Relaxed structures: CaRuCoSi2

Films of CaRuCoSi2 with (100) faces were cut to different thicknesses. Each has the bulk's composition, and bare surfaces. The in-plane lattice was held at the bulk's, and all atoms relaxed.

The (100) surface of CaRuCoSi2 (I-4m2), 6.0 Å film, relaxed in r2SCAN:
15
Lattice="4.0257 0 0 0 9.8182 0 0 0 17.0036" pbc="T T F"
Ca 2.013 4.932 6.408
Si 2.013 8.467 6.445
Si 2.013 1.292 6.526
Ru 0 2.435 6.547
Co 0 7.462 6.707
Ca 0 0.016 8.502
Co 2.013 2.464 8.502
Si 0 3.617 8.502
Si 0 6.12 8.502
Ru 2.013 7.334 8.502
Co 0 7.462 10.297
Si 2.013 1.292 10.478
Ru 0 2.435 10.456
Ca 2.013 4.932 10.596
Si 2.013 8.467 10.559

The (100) surface of CaRuCoSi2 (I-4m2), 6.0 Å film, relaxed in PBEsol:
15
Lattice="4.0014 0 0 0 9.7637 0 0 0 17.0036" pbc="T T F"
Ca 2.001 4.906 6.429
Si 2.001 8.436 6.449
Si 2.001 1.271 6.537
Ru 0 2.426 6.546
Co 0 7.42 6.722
Ca 0 0.02 8.502
Co 2.001 2.449 8.502
Si 0 3.6 8.502
Si 0 6.065 8.502
Ru 2.001 7.294 8.502
Co 0 7.42 10.281
Si 2.001 1.271 10.467
Ru 0 2.426 10.458
Ca 2.001 4.906 10.574
Si 2.001 8.436 10.555

The (100) surface of CaRuCoSi2 (I-4m2), 8.0 Å film, relaxed in r2SCAN:
20
Lattice="4.0257 0 0 0 9.8182 0 0 0 19.0053" pbc="T T F"
Ca 2.013 4.921 6.405
Si 2.013 8.422 6.413
Si 2.013 1.337 6.494
Ru 0 2.467 6.534
Co 0 7.45 6.724
Ca 0 0.001 8.406
Co 2.013 2.467 8.484
Si 0 3.616 8.51
Ru 2.013 7.334 8.514
Si 0 6.166 8.559
Si 2.013 1.257 10.446
Ru 0 2.425 10.491
Co 0 7.376 10.521
Si 2.013 8.525 10.495
Ca 2.013 4.911 10.6
Co 2.013 2.541 12.282
Si 0 6.246 12.511
Ru 2.013 7.377 12.471
Ca 0 0.012 12.6
Si 0 3.513 12.592

The (100) surface of CaRuCoSi2 (I-4m2), 8.0 Å film, relaxed in PBEsol:
20
Lattice="4.0014 0 0 0 9.7637 0 0 0 19.0053" pbc="T T F"
Ca 2.001 4.905 6.427
Si 2.001 8.4 6.427
Si 2.001 1.301 6.506
Ru 0 2.451 6.54
Co 0 7.408 6.738
Ca 0 0.004 8.42
Co 2.001 2.451 8.486
Si 0 3.603 8.509
Ru 2.001 7.297 8.518
Si 0 6.118 8.57
Si 2.001 1.236 10.436
Ru 0 2.415 10.488
Co 0 7.333 10.52
Si 2.001 8.485 10.496
Ca 2.001 4.886 10.585
Co 2.001 2.526 12.268
Si 0 6.182 12.499
Ru 2.001 7.332 12.466
Ca 0 0.023 12.578
Si 0 3.519 12.578

The (100) surface of CaRuCoSi2 (I-4m2), 10.0 Å film, relaxed in r2SCAN:
25
Lattice="4.0257 0 0 0 9.8182 0 0 0 21.0071" pbc="T T F"
Ca 2.013 4.909 6.405
Si 2.013 8.455 6.417
Si 2.013 1.321 6.502
Ru 0 2.453 6.532
Co 0 7.463 6.69
Ca 0 0.004 8.433
Co 2.013 2.458 8.497
Si 0 3.61 8.499
Si 0 6.18 8.527
Ru 2.013 7.352 8.498
Si 2.013 1.3 10.504
Ru 0 2.442 10.504
Ca 2.013 4.896 10.504
Co 0 7.357 10.504
Si 2.013 8.506 10.504
Co 2.013 2.458 12.51
Si 0 3.61 12.508
Si 0 6.18 12.48
Ru 2.013 7.352 12.509
Ca 0 0.004 12.574
Co 0 7.463 14.317
Si 2.013 1.321 14.505
Ru 0 2.453 14.475
Ca 2.013 4.909 14.602
Si 2.013 8.455 14.59

The (100) surface of CaRuCoSi2 (I-4m2), 10.0 Å film, relaxed in PBEsol:
25
Lattice="4.0014 0 0 0 9.7637 0 0 0 21.0071" pbc="T T F"
Ca 2.001 4.893 6.431
Si 2.001 8.422 6.432
Si 2.001 1.291 6.52
Ru 0 2.44 6.55
Co 0 7.416 6.71
Ca 0 0.006 8.445
Co 2.001 2.442 8.509
Si 0 3.603 8.509
Si 0 6.13 8.544
Ru 2.001 7.313 8.507
Si 2.001 1.275 10.504
Ru 0 2.428 10.504
Ca 2.001 4.872 10.504
Co 0 7.321 10.504
Si 2.001 8.475 10.504
Co 2.001 2.442 12.498
Si 0 3.603 12.498
Si 0 6.13 12.464
Ru 2.001 7.313 12.5
Ca 0 0.006 12.562
Co 0 7.416 14.297
Si 2.001 1.291 14.487
Ru 0 2.44 14.457
Ca 2.001 4.893 14.576
Si 2.001 8.422 14.575

The (100) surface of CaRuCoSi2 (I-4m2), 12.0 Å film, relaxed in r2SCAN:
30
Lattice="4.0257 0 0 0 9.8182 0 0 0 23.0089" pbc="T T F"
Ca 2.013 4.905 6.402
Si 2.013 8.466 6.418
Si 2.013 1.322 6.496
Ru 0 2.457 6.528
Co 0 7.459 6.692
Ca 0 0.008 8.423
Co 2.013 2.468 8.488
Si 0 3.615 8.495
Si 0 6.176 8.529
Ru 2.013 7.348 8.496
Si 2.013 1.305 10.481
Ru 0 2.45 10.499
Ca 2.013 4.899 10.512
Co 0 7.349 10.511
Si 2.013 8.501 10.497
Co 2.013 2.44 12.498
Si 0 3.592 12.512
Si 0 6.214 12.528
Ru 2.013 7.359 12.509
Ca 0 9.808 12.496
Si 2.013 1.267 14.48
Ru 0 2.439 14.513
Co 0 7.377 14.521
Si 2.013 8.524 14.514
Ca 2.013 4.917 14.586
Co 2.013 2.55 16.317
Si 0 6.231 16.513
Ru 2.013 7.366 16.481
Si 0 3.556 16.59
Ca 0 9.814 16.607

The (100) surface of CaRuCoSi2 (I-4m2), 12.0 Å film, relaxed in PBEsol:
30
Lattice="4.0014 0 0 0 9.7637 0 0 0 23.0089" pbc="T T F"
Ca 2.001 4.89 6.431
Si 2.001 8.428 6.44
Si 2.001 1.294 6.518
Ru 0 2.444 6.549
Co 0 7.412 6.719
Ca 0 0.009 8.439
Co 2.001 2.451 8.504
Si 0 3.606 8.508
Ru 2.001 7.309 8.513
Si 0 6.126 8.553
Si 2.001 1.281 10.486
Ru 0 2.437 10.504
Ca 2.001 4.873 10.516
Co 0 7.312 10.52
Si 2.001 8.473 10.503
Co 2.001 2.43 12.488
Si 0 3.591 12.506
Si 0 6.163 12.523
Ru 2.001 7.319 12.505
Ca 0 9.755 12.492
Si 2.001 1.244 14.456
Ru 0 2.427 14.496
Co 0 7.333 14.505
Si 2.001 8.488 14.501
Ca 2.001 4.891 14.569
Co 2.001 2.53 16.29
Si 0 6.176 16.491
Ru 2.001 7.326 16.459
Ca 0 0.008 16.578
Si 0 3.546 16.569
